Relaxed structures: TiMo2SnS8

In TiMo2SnS8, a fraction x of the Mo atoms was replaced by W. Every composition used one cell of 12 atoms with 2 of these sites, and the atoms and the lattice relaxed.

TiMoWSnS8 (P-1), unstable to distortion according to a learned potential, relaxed in PBE (GPAW):
{"group": "P-1", "cell": {"a": 6.643, "b": 6.758, "c": 7.517, "alpha": 90.9, "beta": 116.16, "gamma": 119.31}, "sites": [["Mo", "1e", 0.5, 0.5, 0], ["S", "2i", 0.0095, 0.7561, 0.7818], ["S", "2i", 0.0129, 0.255, 0.7714], ["S", "2i", 0.477, 0.2461, 0.2221], ["S", "2i", 0.4863, 0.7472, 0.2289], ["Sn", "1g", 0, 0.5, 0.5], ["Ti", "1d", 0.5, 0, 0], ["W", "1c", 0, 0.5, 0]]}

TiW2SnS8 (C2/m), unstable to distortion according to a learned potential, relaxed in PBE (GPAW):
{"group": "C2/m", "cell": {"a": 11.797, "b": 6.656, "c": 7.566, "beta": 121.08}, "sites": [["S", "4i", 0.2408, 0, 0.2259], ["S", "4i", 0.2409, 0.5, 0.2277], ["S", "8j", 0.0134, 0.2422, 0.7815], ["Sn", "2d", 0, 0.5, 0.5], ["Ti", "2b", 0, 0.5, 0], ["W", "4e", 0.25, 0.25, 0]]}
